Relaxed structures: CaPbTi2O6

In CaPbTi2O6, every Pb atom was replaced by Sr or Sn. Each began in the structure of CaPbTi2O6, and the atoms and the lattice relaxed within its symmetry.

CaSrTi2O6 (Pmm2), unstable to distortion according to a learned potential, relaxed in PBEsol (VASP):
{"group": "Pmm2", "cell": {"a": 3.857, "b": 7.71, "c": 3.941}, "sites": [["Ca", "1a", 0, 0, 0.8866], ["O", "1c", 0.5, 0, 0.5002], ["O", "1d", 0.5, 0.5, 0.477], ["O", "2g", 0, 0.2459, 0.4874], ["O", "2h", 0.5, 0.2457, 0.9769], ["Sr", "1b", 0, 0.5, 0.9451], ["Ti", "2h", 0.5, 0.2475, 0.4411]]}
